Relaxed structures: InAs

Films of InAs with (001) faces were cut to different thicknesses. Each has the bulk's composition, and bare surfaces. The in-plane lattice was held at the bulk's, and all atoms relaxed.

InAs (Fm-3m), relaxed in PW91 (SIESTA):
{"group": "Fm-3m", "cell": {"a": 5.794}, "sites": [["As", "4b", 0, 0, 0.5], ["In", "4a", 0, 0, 0]]}

The (001) surface of InAs (Fm-3m), 8.5 Å film, relaxed in PBEsol (GPAW):
6
Lattice="3.9898 0 0 0 3.9898 0 0 0 18.6483" pbc="T T F"
As 0 0 6.452
In 1.995 1.995 6.573
In 0 0 9.324
As 1.995 1.995 9.324
In 1.995 1.995 12.075
As 0 0 12.196

The (001) surface of InAs (Fm-3m), 8.5 Å film, relaxed in PW91 (SIESTA):
6
Lattice="4.0968 0 0 0 4.0968 0 0 0 18.6483" pbc="T T F"
As 0 0 6.4
In 2.048 2.048 6.502
In 0 0 9.324
As 2.048 2.048 9.324
In 2.048 2.048 12.146
As 0 0 12.248

The (001) surface of InAs (Fm-3m), 11.3 Å film, relaxed in PBEsol (GPAW):
8
Lattice="3.9898 0 0 0 3.9898 0 0 0 21.4725" pbc="T T F"
As 0 0 6.421
In 1.995 1.995 6.692
In 0 0 9.184
As 1.995 1.995 9.466
As 0 0 12.006
In 1.995 1.995 12.289
In 0 0 14.78
As 1.995 1.995 15.052

The (001) surface of InAs (Fm-3m), 11.3 Å film, relaxed in PW91 (SIESTA):
8
Lattice="4.0968 0 0 0 4.0968 0 0 0 21.4725" pbc="T T F"
As 0 0 6.346
In 2.048 2.048 6.582
In 0 0 9.165
As 2.048 2.048 9.423
As 0 0 12.049
In 2.048 2.048 12.307
In 0 0 14.89
As 2.048 2.048 15.127

The (001) surface of InAs (Fm-3m), 14.1 Å film, relaxed in PBEsol (GPAW):
10
Lattice="3.9898 0 0 0 3.9898 0 0 0 24.2967" pbc="T T F"
As 0 0 6.401
In 1.995 1.995 6.604
In 0 0 9.214
As 1.995 1.995 9.421
As 0 0 12.148
In 1.995 1.995 12.148
As 1.995 1.995 14.876
In 0 0 15.083
In 1.995 1.995 17.693
As 0 0 17.896

The (001) surface of InAs (Fm-3m), 14.1 Å film, relaxed in PW91 (SIESTA):
10
Lattice="4.0968 0 0 0 4.0968 0 0 0 24.2967" pbc="T T F"
As 0 0 6.284
In 2.048 2.048 6.462
In 0 0 9.147
As 2.048 2.048 9.358
As 0 0 12.148
In 2.048 2.048 12.148
As 2.048 2.048 14.939
In 0 0 15.15
In 2.048 2.048 17.835
As 0 0 18.013

The (001) surface of InAs (Fm-3m), 16.9 Å film, relaxed in PBEsol (GPAW):
12
Lattice="3.9898 0 0 0 3.9898 0 0 0 27.1209" pbc="T T F"
As 0 0 6.372
In 1.995 1.995 6.608
In 0 0 9.153
As 1.995 1.995 9.419
As 0 0 12.145
In 1.995 1.995 12.197
In 0 0 14.924
As 1.995 1.995 14.976
As 0 0 17.702
In 1.995 1.995 17.968
In 0 0 20.512
As 1.995 1.995 20.749

The (001) surface of InAs (Fm-3m), 16.9 Å film, relaxed in PW91 (SIESTA):
12
Lattice="4.0968 0 0 0 4.0968 0 0 0 27.1209" pbc="T T F"
As 0 0 6.2
In 2.048 2.048 6.41
In 0 0 9.04
As 2.048 2.048 9.308
As 0 0 12.144
In 2.048 2.048 12.143
In 0 0 14.977
As 2.048 2.048 14.977
As 0 0 17.813
In 2.048 2.048 18.081
In 0 0 20.711
As 2.048 2.048 20.921
